Ag2Si4BiAs5 (P1)

This crystal was built from AgGe2As3 (Cc) by replacing Ge by Si, then replacing 16.7% of the As by Bi in an ordered pattern.

Structure relaxed by r2SCAN in the program VASP. Also run on that structure: the hybrid HSE06 (VASP). Relaxed separately: PBEsol (VASP) and the machine-learned potential PET-OMAD-S.

Computing times, on virtual CPUs of a shared Intel Xeon server
Method | k-points | One run
r2SCAN (VASP) | 5×5×5 | not given
r2SCAN (GPAW) | 5×5×5 | 11 min on 8 CPUs
PBEsol (VASP) | 5×5×5 | not given
HSE06 (VASP) | 3×3×3 | not given
PET-OMAD-S | n/a | under 1 s on 1 CPU
One run is the wall time to compute the 12-atom cell from scratch, at fixed geometry with those k-points, plus any analysis of its bands, orbitals and charges, which differs between methods.

Spin-orbit coupling is left out of the properties listed below, though the crystal holds Bi.

The crystal is triclinic (P1). Its primitive cell in extended XYZ format, in Å:
12
Lattice="3.4876 -6.1792 -0.0271 3.4509 6.1583 -0.0056 -2.1628 0.0179 6.6422" pbc="T T T"
Si 2.355 -3.135 3.296
Si 1.267 3.013 6.607
Si 2.159 1.143 3.292
Si 1.165 -1.033 6.474
Bi 3.637 -0.951 2.5
As 2.253 1.013 5.698
As 0.002 1.198 2.488
As -1.105 -1.174 5.934
As 2.42 -2.981 5.75
As 3.518 2.939 2.436
Ag 1.226 -5.128 6.548
Ag 2.802 5.124 3.462

Property | Method and value
Band gap (eV) | r2SCAN gives 0.01, HSE06 gives 0.30, PBEsol gives 0.00
Formation energy (eV/atom) | r2SCAN gives 0.061, PBEsol gives 0.102, PET-OMAD-S gives 0.102
Volume per atom (Å³) | r2SCAN gives 23.65, PBEsol gives 23.38, PET-OMAD-S gives 23.30
Bulk modulus (GPa) | PET-OMAD-S gives 61

At 0 K, PET-OMAD-S finds no imaginary vibration in a supercell of 24 atoms. In r2SCAN it is unstable against its elements.